Relaxed structures: PtZn2

One point defect at a time was put into PtZn2: Zn vacancy; Pt vacancy; B interstitial. The perfect cell has 24 atoms. Its lattice was held, and the atoms relaxed.

PtZn2 (Fm-3m), relaxed in r2SCAN (VASP):
{"group": "Fm-3m", "cell": {"a": 5.906}, "sites": [["Pt", "4a", 0, 0, 0], ["Zn", "8c", 0.25, 0.25, 0.25]]}

A neutral Zn vacancy in PtZn2 (Fm-3m), 24-atom cell, relaxed in r2SCAN (VASP):
{"group": "F-43m", "cell": {"a": 11.813}, "sites": [["Pt", "16e", 0.125, 0.375, 0.375], ["Pt", "16e", 0.1259, 0.1259, 0.6259], ["Zn", "4a", 0, 0, 0], ["Zn", "4b", 0, 0, 0.5], ["Zn", "4c", 0.25, 0.25, 0.25], ["Zn", "24f", 0, 0, 0.2512], ["Zn", "24g", 0.0019, 0.25, 0.75]]}

A neutral Zn vacancy in PtZn2 (Fm-3m), 24-atom cell, relaxed in PBE (VASP):
{"group": "F-43m", "cell": {"a": 11.958}, "sites": [["Pt", "16e", 0.1251, 0.1251, 0.1251], ["Pt", "16e", 0.1252, 0.1252, 0.6252], ["Zn", "4a", 0, 0, 0], ["Zn", "4b", 0, 0, 0.5], ["Zn", "4c", 0.25, 0.25, 0.25], ["Zn", "24f", 0, 0, 0.2508], ["Zn", "24g", 0.0024, 0.25, 0.75]]}

A neutral Pt vacancy in PtZn2 (Fm-3m), 24-atom cell, relaxed in r2SCAN (VASP):
{"group": "Fm-3m", "cell": {"a": 11.813}, "sites": [["Pt", "4b", 0, 0, 0.5], ["Pt", "24d", 0, 0.25, 0.25], ["Zn", "32f", 0.1238, 0.1238, 0.1238], ["Zn", "32f", 0.1252, 0.1252, 0.3748]]}

A neutral Pt vacancy in PtZn2 (Fm-3m), 24-atom cell, relaxed in PBE (VASP):
{"group": "Fm-3m", "cell": {"a": 11.958}, "sites": [["Pt", "4b", 0, 0, 0.5], ["Pt", "24d", 0, 0.25, 0.25], ["Zn", "32f", 0.1245, 0.1245, 0.1245], ["Zn", "32f", 0.1251, 0.1251, 0.3749]]}

A neutral B interstitial in PtZn2 (Fm-3m), 24-atom cell, relaxed in r2SCAN (VASP):
{"group": "R3m", "cell": {"a": 8.353, "c": 20.46}, "sites": [["B", "3a", 0, 0, 0.3682], ["Pt", "3a", 0, 0, 0.0061], ["Pt", "3a", 0, 0, 0.4701], ["Pt", "9b", 0.0391, 0.5195, 0.0094], ["Pt", "9b", 0.1761, 0.3521, 0.843], ["Zn", "3a", 0, 0, 0.124], ["Zn", "3a", 0, 0, 0.2517], ["Zn", "3a", 0, 0, 0.6491], ["Zn", "3a", 0, 0, 0.8782], ["Zn", "9b", 0.0093, 0.5047, 0.3811], ["Zn", "9b", 0.0196, 0.5098, 0.6311], ["Zn", "9b", 0.1791, 0.3581, 0.4665], ["Zn", "9b", 0.1933, 0.3867, 0.2169]]}

A neutral B interstitial in PtZn2 (Fm-3m), 24-atom cell, relaxed in PBE (VASP):
{"group": "R3m", "cell": {"a": 8.456, "c": 20.712}, "sites": [["B", "3a", 0, 0, 0.3683], ["Pt", "3a", 0, 0, 0.0064], ["Pt", "3a", 0, 0, 0.4693], ["Pt", "9b", 0.0425, 0.5213, 0.0097], ["Pt", "9b", 0.1758, 0.3517, 0.8431], ["Zn", "3a", 0, 0, 0.1242], ["Zn", "3a", 0, 0, 0.2517], ["Zn", "3a", 0, 0, 0.6492], ["Zn", "3a", 0, 0, 0.8785], ["Zn", "9b", 0.009, 0.5045, 0.3811], ["Zn", "9b", 0.0204, 0.5102, 0.6311], ["Zn", "9b", 0.1788, 0.3577, 0.4665], ["Zn", "9b", 0.1932, 0.3864, 0.2166]]}
